Relaxed structures: KPt2S3

One point defect at a time was put into KPt2S3: Pt-on-S antisite; K vacancy; Pt interstitial. The perfect cell has 24 atoms. Its lattice was held, and the atoms relaxed.

KPt2S3 (R-3m), relaxed in r2SCAN (VASP):
{"group": "R-3m", "cell": {"a": 7.089, "c": 19.188}, "sites": [["K", "6c", 0, 0, 0.3059], ["Pt", "3b", 0, 0, 0.5], ["Pt", "9d", 0, 0.5, 0.5], ["S", "18h", 0.0076, 0.5038, 0.7721]]}

A neutral Pt-on-S antisite in KPt2S3 (R-3m), 24-atom cell, relaxed in r2SCAN (VASP):
24
Lattice="-3.5444 6.1391 0 7.0888 0 0 -3.5444 2.0464 -12.7919" pbc="T T T"
K -0.181 4.197 -12.236
S -3.634 4.09 -10.793
S -5.442 7.235 -10.79
S -1.815 7.241 -10.793
Pt -1.858 3.116 -9.613
Pt 1.688 3.118 -9.607
Pt -3.629 6.188 -9.618
Pt -0.083 6.191 -9.613
S -0.085 2.138 -8.436
S -1.817 5.142 -8.442
S 1.65 5.144 -8.436
K 3.602 2.013 -6.924
K -3.565 6.151 -5.849
S -1.627 3.015 -4.357
S 1.855 3.021 -4.416
S 0.12 6.041 -4.357
Pt 0.137 2.038 -3.225
Pt 3.656 1.982 -3.181
Pt 1.848 5.001 -3.225
Pt -1.683 5.064 -3.229
S 1.816 0.939 -2.028
S 3.639 4.097 -2.028
Pt 5.488 0.924 -1.76
K -0.08 4.139 -0.547

A neutral Pt-on-S antisite in KPt2S3 (R-3m), 24-atom cell, relaxed in PBEsol (VASP):
24
Lattice="-3.538 6.1281 0 7.0761 0 0 -3.538 2.0427 -12.6412" pbc="T T T"
K -0.169 4.183 -12.105
S -3.626 4.079 -10.659
S -5.431 7.221 -10.658
S -1.808 7.229 -10.659
Pt -1.853 3.108 -9.504
Pt 1.688 3.111 -9.495
Pt -3.621 6.176 -9.51
Pt -0.08 6.179 -9.504
S -0.083 2.134 -8.35
S -1.81 5.131 -8.357
S 1.649 5.133 -8.35
K 3.588 2.014 -6.836
K -3.559 6.14 -5.79
S -1.63 3.014 -4.297
S 1.854 3.015 -4.34
S 0.113 6.033 -4.297
Pt 0.132 2.039 -3.186
Pt 1.838 4.994 -3.186
Pt -1.684 5.058 -3.192
Pt 3.649 1.979 -3.135
S 1.803 0.936 -2.011
S 3.629 4.098 -2.011
Pt 5.487 0.917 -1.729
K -0.075 4.129 -0.533

A neutral K vacancy in KPt2S3 (R-3m), 24-atom cell, relaxed in r2SCAN (VASP):
{"group": "R3m", "cell": {"a": 7.089, "c": 38.376}, "sites": [["K", "3a", 0, 0, 0.152], ["K", "3a", 0, 0, 0.6546], ["K", "3a", 0, 0, 0.847], ["Pt", "3a", 0, 0, 0.2501], ["Pt", "3a", 0, 0, 0.7502], ["Pt", "9b", 0.167, 0.3341, 0.5832], ["Pt", "9b", 0.1684, 0.3368, 0.0829], ["S", "9b", 0.0088, 0.5044, 0.114], ["S", "9b", 0.0088, 0.5044, 0.6136], ["S", "9b", 0.1702, 0.3404, 0.2192], ["S", "9b", 0.1716, 0.3433, 0.7202]]}

A neutral K vacancy in KPt2S3 (R-3m), 24-atom cell, relaxed in PBEsol (VASP):
{"group": "R3m", "cell": {"a": 7.076, "c": 37.924}, "sites": [["K", "3a", 0, 0, 0.1522], ["K", "3a", 0, 0, 0.6549], ["K", "3a", 0, 0, 0.8466], ["Pt", "3a", 0, 0, 0.2501], ["Pt", "3a", 0, 0, 0.7502], ["Pt", "9b", 0.167, 0.334, 0.5831], ["Pt", "9b", 0.1684, 0.3369, 0.0831], ["S", "9b", 0.0089, 0.5045, 0.1138], ["S", "9b", 0.0091, 0.5046, 0.6132], ["S", "9b", 0.1702, 0.3405, 0.2194], ["S", "9b", 0.1718, 0.3435, 0.7205]]}

A neutral Pt interstitial in KPt2S3 (R-3m), 24-atom cell, relaxed in r2SCAN (VASP):
{"group": "C2", "cell": {"a": 12.278, "b": 7.089, "c": 13.431, "beta": 107.74}, "sites": [["K", "4c", 0.1553, 0.4868, 0.4597], ["K", "4c", 0.1656, 0.0558, 0.9592], ["Pt", "2a", 0, 0.7271, 0], ["Pt", "4c", 0.0167, 0.2394, 0.7422], ["Pt", "4c", 0.0191, 0.7395, 0.7417], ["Pt", "4c", 0.2301, 0.9877, 0.2534], ["Pt", "4c", 0.2311, 0.4861, 0.2502], ["S", "4c", 0.0929, 0.9885, 0.349], ["S", "4c", 0.1115, 0.7296, 0.1655], ["S", "4c", 0.1142, 0.2424, 0.1621], ["S", "4c", 0.127, 0.488, 0.8349], ["S", "4c", 0.154, 0.2305, 0.6547], ["S", "4c", 0.1557, 0.7441, 0.6539]]}

A neutral Pt interstitial in KPt2S3 (R-3m), 24-atom cell, relaxed in PBEsol (VASP):
{"group": "C2", "cell": {"a": 12.256, "b": 7.076, "c": 13.285, "beta": 107.91}, "sites": [["K", "4c", 0.1549, 0.488, 0.9605], ["K", "4c", 0.1645, 0.0509, 0.4596], ["Pt", "2b", 0, 0.7244, 0.5], ["Pt", "4c", 0.0155, 0.2413, 0.243], ["Pt", "4c", 0.0179, 0.7415, 0.2418], ["Pt", "4c", 0.2313, 0.9894, 0.7526], ["Pt", "4c", 0.2325, 0.4876, 0.7505], ["S", "4c", 0.0938, 0.9908, 0.8477], ["S", "4c", 0.1133, 0.7304, 0.6663], ["S", "4c", 0.1156, 0.2446, 0.6622], ["S", "4c", 0.1251, 0.4905, 0.3351], ["S", "4c", 0.1528, 0.2325, 0.156], ["S", "4c", 0.1547, 0.7452, 0.155]]}
